Crystal record: Fe2CoNi5 (Cmmm)

This crystal was derived from Co3Ni5 (Cmmm) by replacing 66.7% of the Co by Fe in an ordered pattern.

How was it computed?
Structure relaxed by r2SCAN in our DFT code. Relaxed separately: the hybrid HSE06 (our DFT code) and PBEsol (our DFT code).

Computing times, on virtual CPUs of a shared AMD EPYC server
Method | k-points | One run
r2SCAN (our DFT code) | 8×8×12 | 1.9 min on 2 CPUs
PBEsol (our DFT code) | 8×8×12 | 2.2 min on 1 CPU
r2SCAN (our DFT code, second run) | 8×8×12 | 86 s on 2 CPUs
mTASK (VASP) | 8×8×12 | not given
HSE06 (our DFT code) | 7×7×10 | 68 s on 16 CPUs
PBEsol+DMFT (w2dynamics) | 12×8×8 | not given
One run is the wall time to compute the 8-atom cell from scratch, at fixed geometry with those k-points, plus any analysis of its bands, orbitals and charges, which differs between methods. DMFT's k-points and times are for primitive cells, which can have fewer atoms, and one run covers its bands and all the iterations of its loop.

r2SCAN tends to overstate a metal's moments. HSE06 tends to make a metal's bands too wide and its moments too large, so a GGA is often nearer to measurement. The density of states is a broadened average over interpolated bands, and can be 20% or more from the value at the Fermi level itself. Bulk Fe2CoNi5 was computed with parallel spins. At its relaxed geometry under PBEsol, one antiparallel start ends about 70 meV per magnetic atom higher, and no other order was tried.

Where are the atoms?
The crystal is orthorhombic (Cmmm). Its primitive cell in POSCAR format:
Fe2CoNi5
1.0
3.4929 -3.5513 0
3.4929 3.5513 0
0 0 3.5003
Co Fe Ni
1 2 5
Direct
0 0 0
0.2463 0.2463 0.5
0.7537 0.7537 0.5
0.5 0.5 0
0 0.5 0
0.5 0 0
0.7473 0.2527 0.5
0.2527 0.7473 0.5

What does the calculation predict?
Formation energy (eV/atom): r2SCAN gives −0.123, HSE06 gives −0.238, PBEsol gives −0.071
Spin moment per atom (μB): r2SCAN gives 1.41, HSE06 gives 1.65, PBEsol gives 1.27
Volume per atom (Å³): r2SCAN gives 10.85, HSE06 gives 11.42, PBEsol gives 10.59
Bulk modulus (GPa): r2SCAN gives 212, PBEsol gives 229
Density of states within 0.4 eV of E_F (states/eV per atom): r2SCAN gives 0.53, HSE06 gives 0.22, PBEsol gives 0.81

It has no band gap in r2SCAN. It has none in HSE06 either. Dynamical mean-field theory (PBEsol+DMFT in w2dynamics; U = 7.3 eV and J = 0.88 eV on Co d; U = 6.6 eV and J = 0.82 eV on Fe d; U = 8.5 eV and J = 0.93 eV on Ni d) describes the paramagnet at 600 K. Such results depend on U and J. The paramagnet is a bad metal, in which d electrons of Fe scatter too strongly to form quasiparticles, so it has no mass enhancement. It has unscreened d moments of up to 2.5 μB.

What is known of its stability?
At 0 K, PBEsol finds no imaginary vibration at the zone centre. Its r2SCAN energy of mixing from Co3Ni5 and Fe3Ni5 in the Cmmm structure is −49 meV/atom.